Relaxed structures: TaNbSb2

Films of TaNbSb2 with (100) faces were cut to different thicknesses. Each has the bulk's composition, and bare surfaces. Indices refer to the conventional cell of the ordered crystal (Imm2). On the tetragonal axes of the simpler crystal in which Nb and Ta aren't told apart, (100) is of the type {100}. The in-plane lattice was held at the bulk's, and all atoms relaxed.

The (100) surface of TaNbSb2 (Imm2), 3.7 Å film, relaxed in PBEsol (VASP):
8
Lattice="3.7108 0 0 0 12.0937 0 0 0 14.8433" pbc="T T F"
Sb 0 7.666 4.835
Ta 1.855 8.857 6.648
Sb 0 10.86 7.349
Nb 1.855 0.853 7.444
Nb 0 6.9 7.399
Sb 1.855 4.813 7.494
Ta 0 2.81 8.195
Sb 1.855 1.619 10.009

The (100) surface of TaNbSb2 (Imm2), 5.5 Å film, relaxed in PBEsol (VASP):
12
Lattice="3.7108 0 0 0 12.0937 0 0 0 16.6866" pbc="T T F"
Sb 1.855 5.004 5.947
Ta 0 2.768 6.15
Nb 1.855 0.748 6.794
Sb 0 7.61 6.861
Sb 1.855 2.906 8.343
Nb 0 4.939 8.343
Ta 1.855 9.128 8.343
Sb 0 11.287 8.343
Sb 0 7.61 9.825
Nb 1.855 0.748 9.893
Ta 0 2.768 10.536
Sb 1.855 5.004 10.739

The (100) surface of TaNbSb2 (Imm2), 7.4 Å film, relaxed in PBEsol (VASP):
16
Lattice="3.7108 0 0 0 12.0937 0 0 0 18.5298" pbc="T T F"
Sb 0 7.795 6.229
Sb 1.855 4.894 6.513
Nb 1.855 0.637 6.563
Ta 0 2.711 6.682
Ta 1.855 9.017 7.998
Sb 0 11.207 8.07
Nb 0 5.927 8.374
Sb 1.855 2.19 8.69
Sb 0 8.237 9.839
Nb 1.855 11.974 10.156
Ta 0 2.97 10.532
Sb 1.855 5.16 10.459
Ta 1.855 8.758 11.848
Nb 0 6.684 11.967
Sb 0 10.94 12.017
Sb 1.855 1.748 12.301
